Relaxed structures: Hf2Zr3NbN6

The amount of C in Hf2Zr3NbN6 was varied, by putting it in place of one N atom (next to 1 Hf and 5 Zr) in cells of 24 and 12 atoms. In each cell the atoms and the lattice relaxed.

Hf2Zr3NbN6 (P4mm), relaxed in PBEsol (VASP):
{"group": "P4mm", "cell": {"a": 3.184, "c": 13.529}, "sites": [["Hf", "1a", 0, 0, 0.4999], ["Hf", "1b", 0.5, 0.5, 0.6718], ["N", "1a", 0, 0, 0.336], ["N", "1a", 0, 0, 0.6655], ["N", "1a", 0, 0, 0.999], ["N", "1b", 0.5, 0.5, 0.1639], ["N", "1b", 0.5, 0.5, 0.5045], ["N", "1b", 0.5, 0.5, 0.8312], ["Nb", "1a", 0, 0, 0.8332], ["Zr", "1a", 0, 0, 0.1674], ["Zr", "1b", 0.5, 0.5, 0.3335], ["Zr", "1b", 0.5, 0.5, 0.9941]]}

C substituting for N (next to 1 Hf and 5 Zr) in Hf2Zr3NbN6 (P4mm), 8.33% C, relaxed in r2SCAN (VASP):
24
Lattice="-3.211 3.211 0 -3.211 -3.211 0 3.211 0 13.6767" pbc="T T T"
N -3.211 0 0.015
N -1.605 -1.605 2.211
N -1.605 1.605 2.211
Zr -3.211 0 2.31
Zr 0 0 2.314
Zr -1.605 -1.605 4.562
N -3.211 0 4.613
C 0 0 4.6
Zr -1.605 1.605 4.562
Hf -3.211 0 6.824
Hf 0 0 6.816
N -1.605 -1.605 6.935
N -1.605 1.605 6.935
N -3.211 0 9.068
N 0 0 9.102
Hf -1.605 -1.605 9.214
Hf -1.605 1.605 9.214
N -1.605 -1.605 11.359
Nb -3.211 0 11.371
Nb 0 0 11.42
N -1.605 1.605 11.359
Zr -1.605 -1.605 13.561
Zr -1.605 1.605 13.561
N -3.211 0 13.66

C substituting for N (next to 1 Hf and 5 Zr) in Hf2Zr3NbN6 (P4mm), 8.33% C, relaxed in PBEsol (VASP):
24
Lattice="-3.1908 3.1908 0 -3.1908 -3.1908 0 3.1908 0 13.5688" pbc="T T T"
N -3.191 0 0
N -1.595 -1.595 2.205
N -1.595 1.595 2.205
Zr -3.191 0 2.281
Zr 0 0 2.28
Zr -1.595 -1.595 4.526
Zr -1.595 1.595 4.526
N -3.191 0 4.563
C 0 0 4.554
Hf -3.191 0 6.775
Hf 0 0 6.773
N -1.595 -1.595 6.867
N -1.595 1.595 6.867
N -3.191 0 9.015
N 0 0 9.047
Hf -1.595 -1.595 9.125
Hf -1.595 1.595 9.125
N -1.595 -1.595 11.279
Nb -3.191 0 11.281
Nb 0 0 11.329
N -1.595 1.595 11.279
Zr -1.595 -1.595 13.477
N -3.191 0 13.539
Zr -1.595 1.595 13.477

C substituting for N (next to 1 Hf and 5 Zr) in Hf2Zr3NbN6 (P4mm), 16.7% C, relaxed in r2SCAN (VASP):
12
Lattice="3.2156 0 0 0 3.2156 0 0 0 13.7365" pbc="T T T"
N 1.608 1.608 2.214
Zr 0 0 2.319
C 0 0 4.617
Zr 1.608 1.608 4.589
Hf 0 0 6.85
N 1.608 1.608 6.98
N 0 0 9.133
Hf 1.608 1.608 9.261
N 1.608 1.608 11.405
Nb 0 0 11.45
Zr 1.608 1.608 13.608
N 0 0 13.731

C substituting for N (next to 1 Hf and 5 Zr) in Hf2Zr3NbN6 (P4mm), 16.7% C, relaxed in PBEsol (VASP):
12
Lattice="3.1955 0 0 0 3.1955 0 0 0 13.6253" pbc="T T T"
N 1.598 1.598 2.204
Zr 0 0 2.287
Zr 1.598 1.598 4.548
C 0 0 4.572
Hf 0 0 6.804
N 1.598 1.598 6.91
N 0 0 9.072
Hf 1.598 1.598 9.176
N 1.598 1.598 11.323
Nb 0 0 11.356
Zr 1.598 1.598 13.517
N 0 0 13.608
